YInO3 (Cm)

This crystal was modelled from Y2O3 (C2/m) by replacing 50% of the Y by In in an ordered pattern.

How was it computed?
The geometry is from r2SCAN (500 eV cutoff) under symmetry constraints. Single-point runs followed with the hybrid HSE06. Values from PBEsol follow a separate relaxation.

Computing times, on virtual CPUs of a shared AMD EPYC server
Method | k-points | One run
r2SCAN | 7×7×3 | 2.3 min on 1 CPU
PBEsol | 7×7×3 | 88 s on 1 CPU
r2SCAN+D3(BJ)-ATM | 7×7×3 | 65 s on 1 CPU
HSE06 | 4×4×2 | 81 s on 1 CPU
DD-PBE0 | 4×4×2 | 1.7 min on 1 CPU
One run is the wall time to compute the 15-atom cell from scratch, at fixed geometry with those k-points, plus any analysis of its bands, orbitals and charges, which differs between methods. One run of DD-PBE0 leaves out the run for its permittivity.

Where are the atoms?
The crystal is monoclinic (Cm). Its primitive cell in extended XYZ format, in Å:
15
Lattice="0 -3.4028 0 -6.9846 1.7014 -0.0767 1.4302 0 -8.2445" pbc="T T T"
O -6.749 -1.701 -0.081
O -6.053 -1.701 -3.079
O 0.18 0 -5.702
O -2.226 -1.701 -5.066
O -3.604 0 -2.991
O -0.951 -1.701 -8.05
O -4.431 0 -0.249
O -1.306 -1.701 -2.32
O -4.343 0 -5.838
In -4.253 -1.701 -4.202
In -2.43 0 -1.138
In 0.748 -1.701 -6.794
Y -1.206 0 -4.04
Y -3.122 -1.701 -7.12
Y -6.12 0 -1.654

What is known of its stability?
At 0 K, r2SCAN finds no imaginary vibration at the zone centre, though the machine-learned potential SevenNet-0+D3(BJ) finds it unstable against strain. Its r2SCAN energy of mixing from Y2O3 and In2O3 in the C2/m structure is +14 meV/atom.

What does the calculation predict?
Method | Band gap (eV) | Formation energy (eV/atom) | Volume per atom (Å³) | Mean static permittivity
r2SCAN | 2.85 | −2.788 | 13.09 | 19.8
HSE06 | 3.78 | n/a | n/a | n/a
PBEsol | 2.24 | −2.576 | 12.94 | 22.3

In r2SCAN the gap is direct; the valence edge is mainly O p; the conduction edge is mainly In s, O s and Y s.